Hf4WSi5 (R-3m)

The starting structure is that of Zr4WC5 (R-3m), with Zr replaced by Hf and C replaced by Si.

How was it computed?
The geometry is from r2SCAN (our DFT code, 500 eV cutoff) under symmetry constraints. Single-point runs followed with LDA (VASP). Values from PBEsol (our DFT code) and the machine-learned potential MACE-MPA-0 follow a separate relaxation.

Computing times, on virtual CPUs of a shared Intel Xeon (Granite Rapids) server
Method | k-points | One run
r2SCAN (our DFT code) | 10×10×10 | 2.2 min on 4 CPUs
r2SCAN (VASP) | 10×10×10 | not given
PBEsol (our DFT code) | 10×10×10 | 3 min on 2 CPUs
MACE-MPA-0 | n/a | under 1 s on 1 CPU
One run is the wall time to compute the 10-atom cell from scratch, at fixed geometry with those k-points, plus any analysis of its bands, orbitals and charges, which differs between methods.

A machine-learned potential finds that this structure, once disturbed, distorts and gains at least 132 meV per atom. The density of states is a broadened average over interpolated bands, and can be 20% or more from the value at the Fermi level itself. The orbitals' densities at the program's own Fermi level add up to more than the r2SCAN density of states. Two such values in three are over 10% too low, and some by half.

Where are the atoms?
Trigonal, R-3m (No. 166, hexagonal axes), with a = 3.730 Å, c = 45.591 Å
Si 6c (0, 0, 0.4026), 3a (0, 0, 0), 6c (0, 0, 0.1950)
Hf 6c (0, 0, 0.1039), 6c (0, 0, 0.2988)
W 3b (0, 0, 1/2)

What does the calculation predict?
Method | Formation energy (eV/atom) | Volume per atom (Å³) | Bulk modulus (GPa) | Density of states at E_F (states/eV per atom)
r2SCAN | −0.372 | 18.31 | n/a | 0.21
PBEsol | −0.394 | 17.90 | n/a | 0.30
MACE-MPA-0 | −0.363 | 18.26 | 118 | n/a
LDA | n/a | n/a | n/a | 0.30

It has no band gap in r2SCAN, and the states at the Fermi level are mainly Si p, Hf d and W d.

What is known of its stability?
At 0 K, MACE-MPA-0 finds it unstable, with imaginary vibration in a supercell of 40 atoms (down to 141i cm⁻¹).